Relaxed structures: Mn2FeAs

Films of Mn2FeAs with (110) faces were cut to different thicknesses. Each has the bulk's composition, and bare surfaces. The in-plane lattice was held at the bulk's, and all atoms relaxed.

The (110) surface of Mn2FeAs (F-43m), 4.0 Å film, spin-polarized, relaxed in PBEsol:
8
Lattice="5.6321 0 0 0 3.9825 0 0 0 14.9913" pbc="T T F"
Mn 4.355 0 6.002
As 1.329 0 6.188
Mn 2.692 1.991 6.698
Fe 0.073 1.991 6.896
Fe 2.889 0 8.095
Mn 5.508 0 8.293
As 4.145 1.991 8.803
Mn 1.539 1.991 8.99

The (110) surface of Mn2FeAs (F-43m), 6.0 Å film, spin-polarized, relaxed in PBEsol (doubtful):
12
Lattice="5.6321 0 0 0 3.9825 0 0 0 16.9825" pbc="T T F"
Mn 2.764 1.991 6.344
As 1.387 0 6.378
Mn 4.306 0 6.498
Fe 5.628 1.991 6.698
Mn 0.024 0 8.491
Fe 2.823 0 8.491
Mn 1.474 1.991 8.491
As 4.117 1.991 8.491
Fe 5.628 1.991 10.284
Mn 4.306 0 10.485
As 1.387 0 10.605
Mn 2.764 1.991 10.639

The (110) surface of Mn2FeAs (F-43m), 8.0 Å film, spin-polarized, relaxed in PBEsol (doubtful):
16
Lattice="5.6321 0 0 0 3.9825 0 0 0 18.9738" pbc="T T F"
As 1.317 0 6.361
Mn 4.214 0 6.402
Fe 0.036 1.991 6.637
Mn 2.79 1.991 6.607
Fe 2.838 0 8.416
Mn 0.013 0 8.472
Mn 1.416 1.991 8.511
As 4.273 1.991 8.557
As 1.457 0 10.417
Mn 4.232 0 10.463
Mn 2.829 1.991 10.502
Fe 0.022 1.991 10.557
Fe 2.852 0 12.337
Mn 5.606 0 12.367
Mn 1.398 1.991 12.572
As 4.133 1.991 12.613

The (110) surface of Mn2FeAs (F-43m), 10.0 Å film, spin-polarized, relaxed in PBEsol (doubtful):
20
Lattice="5.6321 0 0 0 3.9825 0 0 0 20.965" pbc="T T F"
As 1.31 0 6.375
Mn 4.197 0 6.414
Fe 0.038 1.991 6.628
Mn 2.782 1.991 6.598
Mn 0.014 0 8.511
Fe 2.837 0 8.47
Mn 1.425 1.991 8.49
As 4.264 1.991 8.509
As 1.427 0 10.483
Mn 4.232 0 10.483
Mn 2.85 1.991 10.483
Fe 5.631 1.991 10.483
Mn 0.014 0 12.454
Fe 2.837 0 12.495
Mn 1.425 1.991 12.475
As 4.264 1.991 12.457
Fe 0.038 1.991 14.337
Mn 2.782 1.991 14.367
As 1.31 0 14.59
Mn 4.197 0 14.551
